Monoclinic CsRbPb2STe2 from first principles

CsRbPb2STe2 was built from Cs2Pb2STe2 (C2/m) by replacing 50% of the Cs by Rb in an ordered pattern.

The geometry is from r2SCAN (our DFT code, 500 eV cutoff) under symmetry constraints. Single-point runs followed with the hybrid HSE06 (VASP). Values from PBEsol (our DFT code) follow a separate relaxation.

Computing times, on virtual CPUs of a shared AMD EPYC server
Method | k-points | One run
r2SCAN (our DFT code) | 6×6×4 | 2.7 min on 1 CPU
PBEsol (our DFT code) | 6×6×4 | 1.8 min on 1 CPU
TPSS (VASP) | 6×6×4 | not given
HSE06 (VASP) | 3×3×2 | not given
PBE0 (our DFT code) | 3×3×2 | 1.7 min on 1 CPU
One run is the wall time to compute the 7-atom cell from scratch, at fixed geometry with those k-points, plus any analysis of its bands, orbitals and charges, which differs between methods.

Spin-orbit coupling is left out of the properties listed below, though the crystal holds Pb and Te. The formation energy's elemental references include the S8 molecule.

Band gap (eV): r2SCAN gives 1.17, HSE06 gives 1.37, PBEsol gives 0.84
Formation energy (eV/atom): r2SCAN gives −0.851, PBEsol gives −0.663
Volume per atom (Å³): r2SCAN gives 43.29, PBEsol gives 41.52
Bulk modulus (GPa): PBEsol gives 14
Harmonic-mean electron mass (m_e): r2SCAN gives 0.627, PBEsol gives 0.599
Harmonic-mean hole mass (m_e): r2SCAN gives 1.02, PBEsol gives 1.01

In r2SCAN the gap is indirect; the conduction edge is mainly Pb p. PBE0 typically makes a semiconductor's gap 0.5 eV too wide. The hybrid PBE0 in our DFT code disagrees on the band gap, giving 1.95 eV. Local-orbital LDA in the program SIESTA has no result, as its relaxation didn't settle in 14 steps.

At 0 K, r2SCAN finds a vibration that is very soft or unstable.

Monoclinic, Cm (No. 8), with a = 15.707 Å, b = 5.230 Å, c = 8.565 Å, β = 120.5°
S 2a (0.9984, 0, 0.984)
Te 2a (0.1845, 0, 0.716), 2a (0.8233, 0, 0.297)
Rb 2a (0.4387, 0, 0.690)
Cs 2a (0.5518, 0, 0.309)
Pb 2a (0.1932, 0, 0.088), 2a (0.8101, 0, 0.918)